Nb4MoGa (P4/mcc)

Nb4MoGa was derived from Hf4FeGa (P4/mcc) by replacing Fe by Mo, then replacing Hf by Nb.

The geometry is from r2SCAN (our DFT code, 500 eV cutoff) under symmetry constraints. Values from the hybrid HSE06 (our DFT code), PBEsol (our DFT code) and the machine-learned potential MACE-MPA-0 follow a separate relaxation.

Computing times, on virtual CPUs of a shared AMD EPYC server
Method | k-points | One run
r2SCAN (our DFT code) | 5×5×6 | 52 s on 1 CPU
r2SCAN (VASP) | 5×5×6 | not given
PBEsol (our DFT code) | 5×5×6 | 28 s on 1 CPU
r2SCAN+rVV10 (VASP) | 5×5×6 | not given
OFR2 (VASP) | 5×5×6 | not given
HSE06 (our DFT code) | 5×5×6 | 54 s on 6 CPUs
MACE-MPA-0 | n/a | under 1 s on 1 CPU
One run is the wall time to compute the 12-atom cell from scratch, at fixed geometry with those k-points, plus any analysis of its bands, orbitals and charges, which differs between methods.

r2SCAN: This metal's shear constants change too much with the k-mesh or smearing to give. HSE06 tends to make a metal's bands too wide and its moments too large, so a GGA is often nearer to measurement. The density of states is a broadened average over interpolated bands, and can be 20% or more from the value at the Fermi level itself.

data_Nb4MoGa
_symmetry_space_group_name_H-M 'P4/mcc'
_symmetry_Int_Tables_number 124
_cell_length_a 6.415
_cell_length_b 6.415
_cell_length_c 5.181
_cell_angle_alpha 90
_cell_angle_beta 90
_cell_angle_gamma 90
loop_
_atom_site_label
_atom_site_fract_x
_atom_site_fract_y
_atom_site_fract_z
Mo1 0 0 0.25
Ga1 0.5 0.5 0.25
Nb1 0.1581 0.349 0

Property | r2SCAN | HSE06 | PBEsol | MACE-MPA-0
Formation energy (eV/atom) | 0.065 | 0.064 | 0.088 | 0.007
Volume per atom (Å³) | 17.77 | 17.64 | 17.33 | 17.74
Bulk modulus (GPa) | 174 | n/a | 179 | n/a
Density of states within 0.4 eV of E_F (states/eV per atom) | 1.01 | 0.75 | 1.09 | n/a
Highest phonon at Γ (cm⁻¹) | n/a | 291 | n/a | 210

It has no band gap in r2SCAN, and the states at the Fermi level are mainly Nb d. It has none in HSE06 either.

At 0 K, HSE06 finds it unstable, with imaginary vibration at the zone centre (down to 72i cm⁻¹). In r2SCAN it is unstable against its elements.